Ca3MnCo2Ru3P6 (F222)

Ca3MnCo2Ru3P6 was modelled from CaMnRuP2 (I-4m2) by replacing 66.7% of the Mn by Co in an ordered pattern.

We optimised the atoms and lattice with plane-wave PBEsol in VASP, keeping the symmetry. We then ran r2SCAN (VASP) on the result. For comparison we relaxed it with the machine-learned potential PET-OMat-S.

Computing times, on virtual CPUs of a shared Intel Xeon server
Method | k-points | One run
PBEsol (VASP) | 6×6×6 | not given
r2SCAN (VASP) | 6×6×6 | not given
PET-OMat-S | n/a | under 1 s on 1 CPU
PBEsol+DMFT (w2dynamics) | 8×8×8 | 22 min on 16 CPUs
One run is the wall time to compute the 15-atom cell from scratch, at fixed geometry with those k-points, plus any analysis of its bands, orbitals and charges, which differs between methods. DMFT's k-points and times are for primitive cells, which can have fewer atoms, and one run covers its bands and all the iterations of its loop.

The properties listed below are for a state with no moment on Co or Mn. The formation energy's elemental references include antiferromagnetic fcc Mn and orthorhombic P. The density of states is a broadened average over interpolated bands, and can be 20% or more from the value at the Fermi level itself.

Property | Method and value
Formation energy (eV/atom) | PBEsol gives −0.929, PET-OMat-S gives −0.867
Volume per atom (Å³) | PBEsol gives 14.80, PET-OMat-S gives 15.48
Bulk modulus (GPa) | PET-OMat-S gives 81
Density of states within 0.4 eV of E_F (states/eV per atom) | PBEsol gives 0.45, r2SCAN gives 0.40

It has no band gap in PBEsol, and the states at the Fermi level are mainly Ru d, Mn d and Co d. Dynamical mean-field theory (PBEsol+DMFT in w2dynamics; U = 7.3 eV and J = 0.88 eV on Co d; U = 6 eV and J = 0.76 eV on Mn d; U = 4.7 eV and J = 0.62 eV on Ru d; a static U of 2 eV on P p) describes the paramagnet at 600 K. Such results depend on U and J, and some true Mott insulators stay metals. The paramagnet is a Fermi liquid. It has a mass enhancement of 1.2 and no large unscreened d moment.

At 0 K, PET-OMat-S finds no imaginary vibration in a supercell of 60 atoms. Its PBEsol energy of mixing from CaMnRuP2 and CaCoRuP2 in the I-4m2 structure is −15 meV/atom.

{"space_group": "F222 (No. 22)", "abc_angstrom": [5.521, 9.711, 16.561], "angles": [90, 90, 90], "sites": [["P", "16k", 0.0049, 0.1314, 0.3319], ["P", "8f", 0, 0.1282, 0], ["Ca", "8g", 0, 0, 0.1667], ["Ca", "4b", 0, 0, 0.5], ["Mn", "4c", 0.25, 0.25, 0.25], ["Co", "8h", 0.25, 0.25, 0.5836], ["Ru", "4d", 0.25, 0.25, 0.75], ["Ru", "8h", 0.25, 0.25, 0.0816]]}